Relaxed structures: Al6C3N2

In Al6C3N2, one Al atom in 18 (next to 1 C and 3 N) was replaced by Cd or In. All runs used one cell of 33 atoms, in which the atoms and the lattice relaxed.

Al6C3N2 (R-3m), relaxed in HSE12s:
{"group": "R-3m", "cell": {"a": 3.243, "c": 40.092}, "sites": [["Al", "6c", 0, 0, 0.1914], ["Al", "6c", 0, 0, 0.3107], ["Al", "6c", 0, 0, 0.4127], ["C", "3b", 0, 0, 0.5], ["C", "6c", 0, 0, 0.3651], ["N", "6c", 0, 0, 0.2363]]}

Cd substituting for Al (next to 1 C and 3 N) in Al6C3N2 (R-3m), 1 in 18, relaxed in r2SCAN:
33
Lattice="-0.0001 5.6792 0.0001 4.9183 -2.8396 0.0001 -1.6397 -0.9467 -13.5568" pbc="T T T"
C -0.001 1.893 -13.546
Al -0.002 -0.046 -12.571
Al 3.238 0.022 -12.571
Al 1.681 2.864 -12.571
N 0 -0.297 -10.801
N 3.021 0.149 -10.801
N 1.897 2.988 -10.801
Al 1.639 -0.947 -10.084
Cd 0 1.893 -10.083
Al 3.279 1.893 -10.084
C 1.639 -0.947 -8.065
C 3.279 1.893 -8.065
C -0.001 1.893 -7.881
Al 0 -0.008 -7.681
Al 3.272 0.004 -7.681
Al 1.646 2.844 -7.677
Al 1.639 -0.945 -5.834
Al -0.001 1.892 -5.833
Al 3.28 1.892 -5.834
C 0 -0.011 -5.438
C 3.269 0.006 -5.438
C 1.649 2.845 -5.447
Al 0 -0.005 -3.492
Al 3.275 0.002 -3.492
Al 1.643 2.842 -3.503
N 1.639 -0.955 -2.826
N 0.007 1.897 -2.835
N 3.271 1.897 -2.826
Al 1.639 -0.951 -0.996
Al 0.004 1.895 -1.002
Al 3.275 1.895 -0.996
C 0 0.001 -0.075
C 3.28 0 -0.075

Cd substituting for Al (next to 1 C and 3 N) in Al6C3N2 (R-3m), 1 in 18, relaxed in PBEsol:
33
Lattice="-0.0002 5.681 0.0001 4.9198 -2.8407 0.0001 -1.6402 -0.947 -13.5628" pbc="T T T"
C -0.001 1.893 -13.553
Al -0.002 -0.041 -12.572
Al 3.244 0.019 -12.572
Al 1.677 2.862 -12.572
N 0 -0.285 -10.793
N 3.033 0.142 -10.793
N 1.887 2.983 -10.793
Al 1.64 -0.947 -10.08
Cd 0 1.894 -10.085
Al 3.28 1.893 -10.08
C 1.64 -0.947 -8.066
C 3.28 1.893 -8.066
C -0.001 1.893 -7.895
Al 0 -0.007 -7.692
Al 3.273 0.003 -7.691
Al 1.646 2.844 -7.687
Al 1.64 -0.946 -5.84
Al -0.001 1.893 -5.836
Al 3.281 1.893 -5.84
C 1.649 2.846 -5.454
C 0 -0.011 -5.444
C 3.271 0.005 -5.444
Al 0 -0.005 -3.495
Al 3.275 0.002 -3.495
Al 1.644 2.843 -3.506
N 1.64 -0.955 -2.835
N 0.007 1.898 -2.844
N 3.272 1.898 -2.835
Al 1.64 -0.951 -0.998
Al 0.003 1.896 -1.004
Al 3.276 1.896 -0.998
C 0 0.001 -0.072
C 3.281 -0.001 -0.072

Cd substituting for Al (next to 1 C and 3 N) in Al6C3N2 (R-3m), 1 in 18, relaxed in HSE06:
33
Lattice="0.0002 5.6724 0 4.9126 -2.8361 0 -1.6378 -0.9456 -13.541" pbc="T T T"
C -0.001 1.89 -13.531
Al -0.002 -0.046 -12.555
Al 3.234 0.022 -12.555
Al 1.68 2.861 -12.555
N 0 -0.292 -10.787
N 3.022 0.146 -10.787
N 1.89 2.982 -10.787
Al 1.637 -0.945 -10.073
Cd 0.001 1.891 -10.071
Al 3.275 1.891 -10.073
C 1.637 -0.945 -8.055
C 3.275 1.891 -8.055
C 0 1.891 -7.875
Al 0 -0.008 -7.672
Al 3.268 0.004 -7.672
Al 1.644 2.84 -7.668
Al 1.637 -0.944 -5.827
Al -0.001 1.89 -5.827
Al 3.276 1.89 -5.827
C 0 -0.012 -5.431
C 3.265 0.006 -5.431
C 1.648 2.842 -5.441
Al 0 -0.005 -3.487
Al 3.271 0.002 -3.487
Al 1.642 2.839 -3.499
N 1.638 -0.954 -2.823
N 0.007 1.895 -2.833
N 3.268 1.895 -2.823
Al 1.637 -0.95 -0.997
Al 0.004 1.893 -1.003
Al 3.271 1.893 -0.997
C 0 0.001 -0.075
C 3.276 0 -0.075

In substituting for Al (next to 1 C and 3 N) in Al6C3N2 (R-3m), 1 in 18, relaxed in r2SCAN:
33
Lattice="0.0003 5.6757 0.0001 4.9155 -2.8376 0.0001 -1.639 -0.9463 -13.5494" pbc="T T T"
C -0.001 1.892 -13.542
Al -0.001 -0.041 -12.588
Al 3.241 0.02 -12.588
Al 1.675 2.859 -12.588
N 0 -0.2 -10.791
N 3.103 0.1 -10.791
N 1.812 2.938 -10.791
Al 1.638 -0.946 -10.021
In 0 1.892 -10.004
Al 3.277 1.892 -10.02
C 1.638 -0.946 -8.07
C 3.277 1.892 -8.07
C 0 1.892 -7.903
Al 0 -0.023 -7.639
Al 3.257 0.011 -7.639
Al 1.658 2.849 -7.637
Al 1.638 -0.945 -5.802
Al 0 1.892 -5.812
Al 3.278 1.892 -5.802
C 0 -0.006 -5.455
C 3.271 0.003 -5.455
C 1.644 2.841 -5.461
Al 0 -0.003 -3.535
Al 3.275 0.001 -3.535
Al 1.641 2.839 -3.542
N 1.638 -0.953 -2.837
N 0.006 1.895 -2.842
N 3.271 1.895 -2.836
Al 1.639 -0.951 -1.021
Al 0.004 1.894 -1.025
Al 3.273 1.895 -1.021
C 0 0 -0.061
C 3.277 0 -0.061

In substituting for Al (next to 1 C and 3 N) in Al6C3N2 (R-3m), 1 in 18, relaxed in PBEsol:
33
Lattice="-0.0009 5.679 0.0001 4.9178 -2.8403 0.0001 -1.6396 -0.9466 -13.5505" pbc="T T T"
C -0.001 1.893 -13.545
Al -0.001 -0.039 -12.595
Al 3.244 0.018 -12.595
Al 1.673 2.859 -12.595
N 0 -0.196 -10.785
N 3.109 0.097 -10.785
N 1.808 2.937 -10.784
Al 1.639 -0.947 -10.029
In -0.001 1.893 -10.019
Al 3.278 1.892 -10.029
C 1.639 -0.947 -8.069
C 3.278 1.892 -8.069
C -0.001 1.893 -7.912
Al 0 -0.021 -7.642
Al 3.26 0.01 -7.642
Al 1.657 2.85 -7.641
Al 1.639 -0.947 -5.798
Al -0.001 1.892 -5.806
Al 3.278 1.892 -5.798
C 0 -0.006 -5.456
C 3.273 0.002 -5.456
C 1.643 2.842 -5.463
Al 0 -0.003 -3.522
Al 3.276 0.001 -3.522
Al 1.641 2.84 -3.53
N 0.005 1.896 -2.85
N 1.639 -0.954 -2.845
N 3.272 1.896 -2.845
Al 1.639 -0.953 -1.016
Al 0.005 1.896 -1.02
Al 3.272 1.896 -1.016
C 0 0 -0.062
C 3.279 -0.001 -0.062

In substituting for Al (next to 1 C and 3 N) in Al6C3N2 (R-3m), 1 in 18, relaxed in HSE06:
33
Lattice="0.0002 5.6679 0 4.9086 -2.8338 0 -1.6362 -0.9447 -13.5346" pbc="T T T"
C 0 1.889 -13.528
Al -0.001 -0.04 -12.572
Al 3.237 0.02 -12.572
Al 1.672 2.855 -12.572
N 0 -0.193 -10.778
N 3.105 0.097 -10.778
N 1.804 2.931 -10.778
Al 1.636 -0.944 -10.009
In 0 1.889 -9.995
Al 3.273 1.889 -10.009
C 1.636 -0.944 -8.062
C 3.273 1.889 -8.062
C 0 1.889 -7.9
Al 0 -0.022 -7.633
Al 3.254 0.011 -7.633
Al 1.655 2.845 -7.632
Al 1.636 -0.944 -5.797
Al 0 1.889 -5.808
Al 3.273 1.889 -5.797
C 1.642 2.837 -5.454
C 0 -0.006 -5.449
C 3.267 0.003 -5.449
Al 0 -0.003 -3.529
Al 3.27 0.001 -3.53
Al 1.639 2.835 -3.537
N 1.636 -0.951 -2.833
N 0.006 1.893 -2.838
N 3.267 1.893 -2.833
Al 1.636 -0.95 -1.021
Al 0.004 1.892 -1.025
Al 3.268 1.892 -1.021
C 0 0 -0.06
C 3.273 0 -0.06

In substituting for Al (next to 1 C and 3 N) in Al6C3N2 (R-3m), 1 in 18, relaxed in HSE12s:
33
Lattice="0.0002 5.6519 0 4.8948 -2.8258 0 -1.6316 -0.942 -13.4894" pbc="T T T"
C 0 1.884 -13.482
Al -0.001 -0.041 -12.529
Al 3.228 0.02 -12.529
Al 1.668 2.847 -12.529
N 0 -0.192 -10.742
N 3.097 0.096 -10.742
N 1.798 2.922 -10.742
Al 1.632 -0.942 -9.977
In 0 1.884 -9.964
Al 3.263 1.884 -9.977
C 1.632 -0.942 -8.034
C 3.264 1.884 -8.034
C 0 1.884 -7.874
Al 0 -0.021 -7.609
Al 3.245 0.01 -7.609
Al 1.65 2.836 -7.608
Al 1.632 -0.941 -5.782
Al 0 1.884 -5.791
Al 3.264 1.884 -5.782
C 0 -0.007 -5.429
C 3.258 0.003 -5.429
C 1.637 2.829 -5.435
Al 0 -0.003 -3.516
Al 3.261 0.002 -3.516
Al 1.634 2.827 -3.523
N 1.632 -0.948 -2.822
N 0.006 1.887 -2.827
N 3.258 1.887 -2.822
Al 1.632 -0.947 -1.017
Al 0.004 1.887 -1.021
Al 3.258 1.887 -1.017
C 0 0 -0.06
C 3.264 0 -0.06
